Relaxed structures: SnSe

Biaxial strain was applied to a sheet of SnSe in its plane. Positive strain is tensile. Only the atoms relaxed in the strained cells.

A sheet of SnSe, +4.5% biaxial strain in its plane, relaxed in PBEsol (Quantum ESPRESSO):
4
Lattice="4.4264 0 0 0 4.4219 0 0 0 16.0211" pbc="T T F"
Se 2.327 1.105 6.69
Sn 0.438 3.316 6.67
Se 0.114 3.316 9.332
Sn 2.651 1.105 9.351
